Relaxed structures: Ni3S2

The outermost plane of Ni on both faces of a (10-11) film of Ni3S2 was replaced by Mg, Al or Ga. The film has 15 atoms in its cell. They relaxed, at the in-plane lattice that an earlier step gave it.

A (10-11) film of Ni3S2, about 12 Å thick, relaxed in PBE (VASP):
15
Lattice="4.0714 -0.0001 0 -0.0464 4.0712 0 0 0 23.2251" pbc="T T F"
S 1.06 2.954 6.497
Ni 1.918 0.923 6.628
Ni 3.089 3.029 7.498
S 3.083 1.005 8.531
Ni 1.012 2.045 8.614
Ni 2.107 0.962 10.566
S 1.085 3.005 10.625
Ni 3.134 3.031 11.613
S 3.131 0.982 12.6
Ni 1.077 1.98 12.659
Ni 2.172 0.898 14.611
S 1.109 2.956 14.694
Ni 3.133 2.986 15.727
Ni 1.04 1.791 16.598
S 3.081 0.957 16.728

A (10-11) film of Ni3S2, about 12 Å thick, relaxed in AM05 (SIESTA):
15
Lattice="4.0714 -0.0001 0 -0.0464 4.0712 0 0 0 23.2251" pbc="T T F"
S 1.068 2.942 6.639
Ni 1.934 0.903 6.785
Ni 3.096 3.009 7.625
S 3.114 0.984 8.627
Ni 1.018 2.033 8.703
Ni 2.112 0.957 10.602
S 1.084 3.025 10.652
Ni 3.131 3.028 11.613
S 3.152 0.981 12.573
Ni 1.072 1.986 12.623
Ni 2.161 0.904 14.522
S 1.087 2.987 14.598
Ni 3.113 2.993 15.6
Ni 1.02 1.806 16.44
S 3.069 0.964 16.586

A (10-11) film of Ni3S2, about 12 Å thick, with Mg for the outermost Ni, relaxed in PBE (VASP):
15
Lattice="4.0714 -0.0001 0 -0.0464 4.0712 0 0 0 23.2312" pbc="T T F"
S 0.376 3.044 5.698
Mg 1.687 1.013 6.174
Ni 3.199 3.133 7.525
S 3.063 1.075 8.444
Ni 1.058 2.046 8.627
Ni 2.189 1.043 10.575
S 1.171 3.082 10.622
Ni 3.222 3.12 11.616
S 3.207 1.069 12.609
Ni 1.157 2.063 12.657
Ni 2.173 0.944 14.604
S 1.179 2.937 14.787
Ni 3.236 3.097 15.706
Mg 1.132 1.561 17.057
S 3.179 0.273 17.533

A (10-11) film of Ni3S2, about 12 Å thick, with Al for the outermost Ni, relaxed in PBE (VASP):
15
Lattice="4.0714 -0.0001 0 -0.0464 4.0712 0 0 0 23.2312" pbc="T T F"
S 0.232 3.967 5.639
Al 0.919 1.931 6.581
Ni 3.029 3.121 7.307
S 2.538 1.203 8.285
Ni 0.426 1.889 9.069
Ni 2.263 1.145 10.551
S 1.22 3.191 10.661
Ni 3.303 3.202 11.616
S 3.316 1.119 12.57
Ni 1.258 2.139 12.68
Ni 2.023 0.31 14.162
S 1.313 2.414 14.947
Ni 3.226 2.927 15.924
Al 2.06 0.804 16.65
S 0.032 0.14 17.592

A (10-11) film of Ni3S2, about 12 Å thick, with Al for the outermost Ni, relaxed in AM05 (SIESTA):
15
Lattice="4.0714 -0.0001 0 -0.0464 4.0712 0 0 0 23.2312" pbc="T T F"
S 0.158 4.002 5.811
Al 0.874 1.98 6.748
Ni 2.974 3.147 7.483
S 2.532 1.181 8.383
Ni 0.39 1.896 9.192
Ni 2.284 1.166 10.589
S 1.238 3.236 10.687
Ni 3.319 3.218 11.616
S 3.361 1.137 12.544
Ni 1.279 2.16 12.643
Ni 2.031 0.274 14.039
S 1.292 2.407 14.848
Ni 3.252 2.872 15.748
Al 2.109 0.759 16.483
S 0.068 0.066 17.42

A (10-11) film of Ni3S2, about 12 Å thick, with Ga for the outermost Ni, relaxed in PBE (VASP):
15
Lattice="4.0714 -0.0001 0 -0.0464 4.0712 0 0 0 23.2312" pbc="T T F"
Ga 2.417 0.993 5.486
S 0.959 2.946 6.566
Ni 3.01 3.022 7.535
S 3.026 0.99 8.54
Ni 0.978 1.973 8.575
Ni 2.067 0.928 10.568
S 1.047 2.958 10.632
Ni 3.096 2.993 11.616
S 3.085 0.943 12.599
Ni 1.044 1.94 12.663
Ni 2.101 0.863 14.656
S 1.095 2.899 14.691
Ni 3.127 2.907 15.696
S 3.074 0.855 16.665
Ga 1.104 2.29 17.745

A (10-11) film of Ni3S2, about 12 Å thick, with Ga for the outermost Ni, relaxed in AM05 (SIESTA):
15
Lattice="4.0714 -0.0001 0 -0.0464 4.0712 0 0 0 23.2312" pbc="T T F"
Ga 2.53 1.005 5.726
S 0.963 2.959 6.702
Ni 3.016 3.009 7.667
S 3.038 0.97 8.638
Ni 0.984 1.951 8.657
Ni 2.047 0.899 10.61
S 1.021 2.95 10.65
Ni 3.07 2.966 11.616
S 3.077 0.918 12.582
Ni 1.014 1.92 12.621
Ni 2.079 0.869 14.574
S 1.074 2.911 14.594
Ni 3.113 2.913 15.564
S 3.087 0.859 16.529
Ga 1.116 2.404 17.505
